Relaxed structures: CdAl2SnO6

In CdAl2SnO6, every Al atom was replaced by Sc, Ga or In. Each began in the structure of CdAl2SnO6, and the atoms and the lattice relaxed within its symmetry.

CdSc2SnO6 (P-3m1), unstable to distortion according to a learned potential, relaxed in rev-vdW-DF2 (VASP):
{"group": "P-3m1", "cell": {"a": 3.46, "c": 12.659}, "sites": [["Cd", "1a", 0, 0, 0], ["O", "2c", 0, 0, 0.2825], ["O", "2d", "1/3", "2/3", 0.5666], ["O", "2d", "1/3", "2/3", 0.9035], ["Sc", "2d", "1/3", "2/3", 0.7537], ["Sn", "1b", 0, 0, 0.5]]}

CdGa2SnO6 (P-3m1), relaxed in r2SCAN+D3(BJ) (VASP):
{"group": "P-3m1", "cell": {"a": 3.227, "c": 13.38}, "sites": [["Cd", "1a", 0, 0, 0], ["Ga", "2d", "1/3", "2/3", 0.7697], ["O", "2c", 0, 0, 0.2712], ["O", "2d", "1/3", "2/3", 0.5716], ["O", "2d", "1/3", "2/3", 0.9029], ["Sn", "1b", 0, 0, 0.5]]}

CdGa2SnO6 (P-3m1), relaxed in rev-vdW-DF2 (VASP):
{"group": "P-3m1", "cell": {"a": 3.255, "c": 13.531}, "sites": [["Cd", "1a", 0, 0, 0], ["Ga", "2d", "1/3", "2/3", 0.7712], ["O", "2c", 0, 0, 0.2696], ["O", "2d", "1/3", "2/3", 0.5723], ["O", "2d", "1/3", "2/3", 0.9042], ["Sn", "1b", 0, 0, 0.5]]}

CdIn2SnO6 (P-3m1), relaxed in rev-vdW-DF2 (VASP):
{"group": "P-3m1", "cell": {"a": 3.594, "c": 12.234}, "sites": [["Cd", "1a", 0, 0, 0], ["In", "2d", "1/3", "2/3", 0.7439], ["O", "2c", 0, 0, 0.3036], ["O", "2d", "1/3", "2/3", 0.5601], ["O", "2d", "1/3", "2/3", 0.9084], ["Sn", "1b", 0, 0, 0.5]]}

CdGa2SnO6 (P-3m1), held on the lattice of CdAl2SnO6, relaxed in r2SCAN+D3(BJ) (VASP):
{"group": "P-3m1", "cell": {"a": 3.156, "c": 13.354}, "sites": [["Cd", "1a", 0, 0, 0], ["Ga", "2d", "1/3", "2/3", 0.7691], ["O", "2c", 0, 0, 0.2739], ["O", "2d", "1/3", "2/3", 0.5733], ["O", "2d", "1/3", "2/3", 0.9015], ["Sn", "1b", 0, 0, 0.5]]}

CdGa2SnO6 (P-3m1), held on the lattice of CdAl2SnO6, relaxed in rev-vdW-DF2 (VASP):
{"group": "P-3m1", "cell": {"a": 3.192, "c": 13.341}, "sites": [["Cd", "1a", 0, 0, 0], ["Ga", "2d", "1/3", "2/3", 0.7683], ["O", "2c", 0, 0, 0.2742], ["O", "2d", "1/3", "2/3", 0.5742], ["O", "2d", "1/3", "2/3", 0.9022], ["Sn", "1b", 0, 0, 0.5]]}
